Relaxed structures: BeTe

A uniaxial stress strained BeTe along [110]. Positive strain is tensile. The atoms and the rest of the lattice relaxed, so that the only stress is the imposed one.

BeTe (F-43m), relaxed in PBEsol+D3(BJ)+SOC (VASP):
{"group": "F-43m", "cell": {"a": 5.545}, "sites": [["Be", "4a", 0, 0, 0], ["Te", "4c", 0.25, 0.25, 0.25]]}

BeTe (F-43m), relaxed in CAM-B3LYP (VASP):
{"group": "F-43m", "cell": {"a": 5.639}, "sites": [["Be", "4a", 0, 0, 0], ["Te", "4d", 0.25, 0.25, 0.75]]}

BeTe (F-43m), -0.75% uniaxial strain along [110], relaxed in r2SCAN (VASP):
{"group": "Imm2", "cell": {"a": 3.974, "b": 4.005, "c": 5.678}, "sites": [["Be", "2a", 0, 0, 0.9996], ["Te", "2b", 0, 0.5, 0.7504]]}

BeTe (F-43m), -0.75% uniaxial strain along [110], relaxed in PBEsol (GPAW):
{"group": "Imm2", "cell": {"a": 3.937, "b": 3.968, "c": 5.626}, "sites": [["Be", "2a", 0, 0, 0.9995], ["Te", "2b", 0, 0.5, 0.7505]]}

BeTe (F-43m), -0.75% uniaxial strain along [110], relaxed in PBEsol+D3(BJ)+SOC (VASP):
{"group": "Imm2", "cell": {"a": 3.892, "b": 3.922, "c": 5.562}, "sites": [["Be", "2a", 0, 0, 0.9994], ["Te", "2b", 0, 0.5, 0.7506]]}

BeTe (F-43m), -0.75% uniaxial strain along [110], relaxed in CAM-B3LYP (VASP):
{"group": "Imm2", "cell": {"a": 3.958, "b": 3.992, "c": 5.659}, "sites": [["Be", "2a", 0, 0, 0.9996], ["Te", "2b", 0, 0.5, 0.7504]]}

BeTe (F-43m), -0.75% uniaxial strain along [110], relaxed in HSE06 (VASP):
{"group": "Imm2", "cell": {"a": 3.95, "b": 3.981, "c": 5.643}, "sites": [["Be", "2a", 0, 0, 0.9995], ["Te", "2b", 0, 0.5, 0.7505]]}

BeTe (F-43m), -1.5% uniaxial strain along [110], relaxed in r2SCAN (VASP):
{"group": "Imm2", "cell": {"a": 3.944, "b": 4.006, "c": 5.694}, "sites": [["Be", "2a", 0, 0, 0.0009], ["Te", "2b", 0, 0.5, 0.2491]]}

BeTe (F-43m), -1.5% uniaxial strain along [110], relaxed in PBEsol (GPAW):
{"group": "Imm2", "cell": {"a": 3.907, "b": 3.969, "c": 5.642}, "sites": [["Be", "2a", 0, 0, 0.999], ["Te", "2b", 0, 0.5, 0.751]]}

BeTe (F-43m), -1.5% uniaxial strain along [110], relaxed in PBEsol+D3(BJ)+SOC (VASP):
{"group": "Imm2", "cell": {"a": 3.862, "b": 3.923, "c": 5.578}, "sites": [["Be", "2a", 0, 0, 0.9989], ["Te", "2b", 0, 0.5, 0.7511]]}

BeTe (F-43m), -2.25% uniaxial strain along [110], relaxed in r2SCAN (VASP):
{"group": "Imm2", "cell": {"a": 3.914, "b": 4.007, "c": 5.709}, "sites": [["Be", "2a", 0, 0, 0.9987], ["Te", "2b", 0, 0.5, 0.7513]]}

BeTe (F-43m), -2.25% uniaxial strain along [110], relaxed in PBEsol (GPAW):
{"group": "Imm2", "cell": {"a": 3.877, "b": 3.97, "c": 5.658}, "sites": [["Be", "2a", 0, 0, 0.9984], ["Te", "2b", 0, 0.5, 0.7516]]}

BeTe (F-43m), -2.25% uniaxial strain along [110], relaxed in PBEsol+D3(BJ)+SOC (VASP):
{"group": "Imm2", "cell": {"a": 3.833, "b": 3.924, "c": 5.595}, "sites": [["Be", "2a", 0, 0, 0.0017], ["Te", "2b", 0, 0.5, 0.2483]]}

BeTe (F-43m), -2.25% uniaxial strain along [110], relaxed in CAM-B3LYP (VASP):
{"group": "Imm2", "cell": {"a": 3.899, "b": 3.994, "c": 5.688}, "sites": [["Be", "2a", 0, 0, 0.9988], ["Te", "2b", 0, 0.5, 0.7512]]}

BeTe (F-43m), -2.25% uniaxial strain along [110], relaxed in HSE06 (VASP):
{"group": "Imm2", "cell": {"a": 3.89, "b": 3.983, "c": 5.673}, "sites": [["Be", "2a", 0, 0, 0.9986], ["Te", "2b", 0, 0.5, 0.7514]]}

BeTe (F-43m), -2.25% uniaxial strain along [110], other dimensions held, relaxed in r2SCAN (VASP):
{"group": "Imm2", "cell": {"a": 3.914, "b": 4.004, "c": 5.663}, "sites": [["Be", "2a", 0, 0, 0.0014], ["Te", "2b", 0, 0.5, 0.2486]]}

BeTe (F-43m), -2.25% uniaxial strain along [110], other dimensions held, relaxed in PBEsol (GPAW):
{"group": "Imm2", "cell": {"a": 3.877, "b": 3.967, "c": 5.61}, "sites": [["Be", "2a", 0, 0, 0.9984], ["Te", "2b", 0, 0.5, 0.7516]]}

BeTe (F-43m), -2.25% uniaxial strain along [110], other dimensions held, relaxed in PBEsol+D3(BJ)+SOC (VASP):
{"group": "Imm2", "cell": {"a": 3.833, "b": 3.921, "c": 5.545}, "sites": [["Be", "2a", 0, 0, 0.0017], ["Te", "2b", 0, 0.5, 0.2483]]}

BeTe (F-43m), -2.25% uniaxial strain along [110], other dimensions held, relaxed in CAM-B3LYP (VASP):
{"group": "Imm2", "cell": {"a": 3.899, "b": 3.988, "c": 5.64}, "sites": [["Be", "2a", 0, 0, 0.9988], ["Te", "2b", 0, 0.5, 0.7512]]}

BeTe (F-43m), -2.25% uniaxial strain along [110], other dimensions held, relaxed in HSE06 (VASP):
{"group": "Imm2", "cell": {"a": 3.89, "b": 3.98, "c": 5.628}, "sites": [["Be", "2a", 0, 0, 0.9986], ["Te", "2b", 0, 0.5, 0.7514]]}
